Relaxed structures: HfSnS2Se2

In HfSnS2Se2, one Sn atom in 4 (next to 4 S and 2 Se) was replaced by In or Sb. All runs used one cell of 24 atoms, in which the atoms and the lattice relaxed.

HfSnS2Se2 (started in C2/m), relaxed in BEEF-vdW (VASP):
{"group": "P-1", "cell": {"a": 3.767, "b": 6.51, "c": 13.593, "alpha": 102.95, "beta": 97.95, "gamma": 90.0}, "sites": [["Hf", "2i", 0.2502, 0.2457, 0.5007], ["S", "2i", 0.0556, 0.3846, 0.1114], ["S", "2i", 0.1971, 0.8649, 0.3941], ["Se", "2i", 0.3104, 0.6382, 0.6209], ["Se", "2i", 0.4374, 0.1077, 0.8745], ["Sn", "1a", 0, 0, 0], ["Sn", "1e", 0.5, 0.5, 0]]}

HfSnS2Se2 (started in C2/m), relaxed in HSE06+D3(BJ) (VASP):
{"group": "P-1", "cell": {"a": 3.668, "b": 6.342, "c": 12.228, "alpha": 104.15, "beta": 98.59, "gamma": 90.0}, "sites": [["Hf", "2i", 0.2503, 0.2456, 0.5005], ["S", "2i", 0.061, 0.3909, 0.1224], ["S", "2i", 0.1903, 0.8583, 0.3802], ["Se", "2i", 0.3169, 0.6451, 0.6342], ["Se", "2i", 0.4321, 0.1025, 0.8635], ["Sn", "1a", 0, 0, 0], ["Sn", "1e", 0.5, 0.5, 0]]}

In substituting for Sn (next to 4 S and 2 Se) in HfSnS2Se2 (C2/m), 1 in 4, spin-polarized, relaxed in r2SCAN+D3(BJ) (our DFT code):
24
Lattice="1.6624 3.7038 -6.2001 -1.6625 3.7039 6.2001 11.1285 -1.8521 6.0333" pbc="T T T"
Sn 0.831 1.852 -3.1
S 1.941 3.667 -1.665
Se 8.059 3.705 -0.179
Sn 0 0 0
Se 4.739 1.853 0.013
Sn 0 3.704 0
Se 1.323 1.852 1.424
Hf 5.978 0 1.496
S 10.85 1.815 1.498
Hf 5.981 3.703 1.497
Se 1.311 5.556 1.455
S 7.059 1.851 2.854
S 7.061 5.556 2.852
In -0.831 1.852 3.1
S 4.068 -0.001 3.181
S 4.069 3.704 3.18
Hf 5.148 1.852 4.536
S 0.279 3.741 4.535
Hf 5.151 5.555 4.538
Se 9.818 0 4.579
Se 9.806 3.704 4.609
Se 6.39 3.702 6.021
Se 3.069 1.85 6.212
S 9.187 1.889 7.698

In substituting for Sn (next to 4 S and 2 Se) in HfSnS2Se2 (C2/m), 1 in 4, spin-polarized, relaxed in rVV10 (our DFT code) (doubtful: it relaxed to a cell whose proportions differ from the given one's by over 8%):
24
Lattice="1.6832 3.7724 -6.3131 -1.6798 3.7717 6.3136 10.9461 -1.8807 6.0605" pbc="T T T"
Sn 0.842 1.886 -3.157
S 1.981 3.737 -1.699
Se 7.998 3.777 -0.231
Sn 0 0 0
Se 4.642 1.891 -0.019
Sn 0.002 3.772 0
S 10.65 1.858 1.447
Hf 5.896 0.003 1.485
Se 1.354 1.885 1.456
Hf 5.902 3.774 1.486
Se 1.35 5.657 1.485
S 6.978 1.887 2.858
S 6.982 5.661 2.857
S 3.967 0.002 3.204
In -0.84 1.886 3.157
S 3.971 3.776 3.203
Se 9.599 0.006 4.576
Hf 5.047 1.89 4.575
S 0.299 3.805 4.614
Se 9.595 3.778 4.605
Hf 5.053 5.66 4.576
Se 6.308 3.772 6.08
Se 2.951 1.887 6.292
S 8.968 1.926 7.76

In substituting for Sn (next to 4 S and 2 Se) in HfSnS2Se2 (C2/m), 1 in 4, spin-polarized, relaxed in BEEF-vdW (VASP):
24
Lattice="1.7103 3.7508 -6.2706 -1.7117 3.7508 6.2703 11.9964 -1.8781 6.2473" pbc="T T T"
Sn 0.855 1.875 -3.135
S 1.972 3.713 -1.675
Se 8.53 3.751 -0.101
Sn 0 0 0
Sn -0.001 3.751 0
Se 5.18 1.875 0.078
Se 1.354 1.876 1.448
Se 1.337 5.626 1.482
Hf 6.427 -0.001 1.587
Hf 6.427 3.749 1.588
S 11.734 1.834 1.651
S 7.488 1.874 2.956
S 7.488 5.625 2.955
In -0.856 1.875 3.135
S 4.507 -0.002 3.292
S 4.506 3.75 3.291
S 0.261 3.79 4.596
Hf 5.568 1.875 4.659
Hf 5.568 5.625 4.66
Se 10.658 -0.003 4.765
Se 10.641 3.748 4.799
Se 6.815 3.749 6.169
Se 3.465 1.873 6.348
S 10.023 1.911 7.922

Sb substituting for Sn (next to 4 S and 2 Se) in HfSnS2Se2 (C2/m), 1 in 4, spin-polarized, relaxed in r2SCAN+D3(BJ) (our DFT code):
24
Lattice="1.6508 3.7325 -6.2201 -1.6505 3.7329 6.2205 11.041 -1.8657 6.0495" pbc="T T T"
Sn 0.825 1.866 -3.11
S 1.957 3.689 -1.677
Se 8 3.734 -0.194
Sn 0 0 0
Se 4.699 1.868 0.024
Sn 0 3.733 0
Se 1.319 1.863 1.405
Se 1.279 5.599 1.448
Hf 5.932 0 1.5
S 10.737 1.826 1.505
Hf 5.934 3.733 1.501
S 7.008 1.866 2.852
S 7.01 5.6 2.851
Sb -0.825 1.866 3.11
S 4.031 0 3.199
S 4.033 3.734 3.198
Hf 5.108 1.866 4.549
S 0.305 3.774 4.545
Hf 5.11 5.6 4.55
Se 9.763 0.001 4.602
Se 9.722 3.737 4.645
Se 6.343 3.732 6.026
Se 3.042 1.866 6.244
S 9.085 1.91 7.727

Sb substituting for Sn (next to 4 S and 2 Se) in HfSnS2Se2 (C2/m), 1 in 4, spin-polarized, relaxed in rVV10 (our DFT code) (doubtful: it relaxed to a cell whose proportions differ from the given one's by over 8%):
24
Lattice="1.6809 3.7951 -6.3218 -1.68 3.7957 6.3224 10.9469 -1.8961 6.0707" pbc="T T T"
Sn 0.84 1.898 -3.161
S 2.005 3.753 -1.701
Se 7.992 3.797 -0.237
Sn 0 0 0
Se 4.645 1.9 -0.013
Sn 0 3.795 0
Se 1.36 1.894 1.434
S 10.626 1.86 1.448
Hf 5.898 0 1.489
Hf 5.902 3.797 1.489
Se 1.317 5.693 1.48
S 6.971 1.897 2.858
S 6.976 5.695 2.857
S 3.972 0 3.215
Sb -0.84 1.898 3.161
S 3.976 3.797 3.214
Se 9.631 0.002 4.591
Hf 5.046 1.898 4.582
S 0.322 3.835 4.624
Se 9.588 3.801 4.637
Hf 5.05 5.695 4.582
Se 6.302 3.794 6.085
Se 2.956 1.897 6.308
S 8.943 1.942 7.772

Sb substituting for Sn (next to 4 S and 2 Se) in HfSnS2Se2 (C2/m), 1 in 4, spin-polarized, relaxed in BEEF-vdW (VASP):
24
Lattice="1.6784 3.7786 -6.2937 -1.6769 3.7785 6.2941 11.9203 -1.8867 6.3066" pbc="T T T"
Sn 0.839 1.889 -3.147
S 1.984 3.737 -1.691
Se 8.467 3.78 -0.101
Sn 0 0 0
Sn 0.001 3.779 0
Se 5.136 1.892 0.114
Se 1.351 1.888 1.427
Se 1.31 5.667 1.471
Hf 6.381 0.001 1.612
Hf 6.383 3.78 1.612
S 11.616 1.851 1.704
S 7.444 1.89 2.972
S 7.446 5.669 2.972
Sb -0.838 1.889 3.147
S 4.476 0.001 3.335
S 4.478 3.78 3.335
S 0.306 3.819 4.603
Hf 5.539 1.891 4.695
Hf 5.541 5.67 4.695
Se 10.612 0.003 4.836
Se 10.571 3.782 4.88
Se 6.786 3.779 6.193
Se 3.455 1.89 6.408
S 9.938 1.934 7.998

Sb substituting for Sn (next to 4 S and 2 Se) in HfSnS2Se2 (C2/m), 1 in 4, spin-polarized, relaxed in HSE06+D3(BJ) (our DFT code):
24
Lattice="1.6362 3.6915 -6.1469 -1.6265 3.6907 6.149 10.6441 -1.8295 5.9083" pbc="T T T"
Sn 0.818 1.846 -3.073
S 1.939 3.649 -1.643
Se 7.807 3.701 -0.221
Sn 0 0 0
Se 4.49 1.855 -0.017
Sn 0.005 3.691 0.001
Hf 5.73 0.009 1.446
S 10.335 1.819 1.417
Se 1.312 1.855 1.383
Hf 5.739 3.7 1.449
Se 1.278 5.532 1.435
S 6.826 1.851 2.795
S 6.836 5.545 2.794
S 3.818 0.008 3.116
Sb -0.813 1.845 3.074
S 3.828 3.701 3.115
Se 9.376 0.021 4.475
Hf 4.915 1.853 4.462
S 0.319 3.734 4.494
Se 9.342 3.698 4.527
Hf 4.924 5.544 4.465
Se 6.164 3.697 5.927
Se 2.847 1.852 6.131
S 8.714 1.904 7.553
